Trigonal Hf3PtS7Se from first principles

Hf3PtS7Se was built from Hf3ZrS7Se (P3m1; itself made from HfS2 by substitution) by replacing Zr by Sn, then replacing Sn by Pt.

Method
VASP relaxed the cell in r2SCAN+D3(BJ), with PBE PAW potentials (S, Se, Hf_pv, Pt), a 450 eV cutoff, Gaussian smearing of 0.02 eV. A copy was also relaxed with the hybrid HSE06+D3(BJ) (VASP).

Computing times, on virtual CPUs of a shared Intel Xeon server
Method | k-points | One run
r2SCAN+D3(BJ) (VASP) | 8×8×1 | not given
r2SCAN+D3(BJ) (GPAW) | 8×8×1 | 9.7 min on 8 CPUs
SCAN (GPAW) | 8×8×1 | 4.9 min on 2 CPUs
TASK (VASP) | 8×8×1 | not given
DSH (VASP) | 5×5×1 | not given
HSE06+D3(BJ) (VASP) | 4×4×1 | not given
One run is the wall time to compute the 12-atom cell from scratch, at fixed geometry with those k-points, plus any analysis of its bands, orbitals and charges, which differs between methods. One run of DSH (VASP) leaves out the run for its permittivity. Semilocal runs correct the energies, forces and stresses of HSE06+D3(BJ) (VASP) for a coarse k-mesh, and a single run's time leaves them out.

Spin-orbit coupling is left out of the properties listed below, though the crystal holds Pt. The formation energy's elemental references include the S8 molecule. HSE06+D3(BJ) (VASP): In tests on layered crystals, this functional made a layer's own lattice about 1% too small, and put the layers about 3% too close. The HSE06+D3(BJ) k-mesh is coarse, which can put its gap about 0.05 eV off.

Properties
Method | Band gap (eV) | Formation energy (eV/atom) | Volume per atom (Å³) | Bulk modulus (GPa)
r2SCAN+D3(BJ) | 0.84 | −1.500 | 21.60 | 43
HSE06+D3(BJ) | 1.01 | −1.486 | 20.28 | n/a

In r2SCAN+D3(BJ) the gap is indirect; the valence edge is mainly Se p and S p; the conduction edge is mainly Hf d. Local-orbital LDA in the program SIESTA disagrees on the band gap, giving 0.18 eV. LDA in the program GPAW disagrees on the band gap, giving 0.26 eV.

Stability
At 0 K, rev-vdW-DF2 in the program VASP finds no imaginary vibration at the zone centre.

Structure
data_Hf3PtS7Se
_symmetry_space_group_name_H-M 'P3m1'
_symmetry_Int_Tables_number 156
_cell_length_a 3.613
_cell_length_b 3.613
_cell_length_c 22.935
_cell_angle_alpha 90
_cell_angle_beta 90
_cell_angle_gamma 120
loop_
_atom_site_label
_atom_site_fract_x
_atom_site_fract_y
_atom_site_fract_z
S1 0 0 0.1955
S2 0.6667 0.3333 0.0701
S3 0.6667 0.3333 0.2994
S4 0 0 0.6889
S5 0.6667 0.3333 0.5584
S6 0 0 0.9448
S7 0.6667 0.3333 0.8141
Se1 0 0 0.4257
Pt1 0.3333 0.6667 0.2475
Hf1 0.3333 0.6667 0.0074
Hf2 0.3333 0.6667 0.4967
Hf3 0.3333 0.6667 0.7515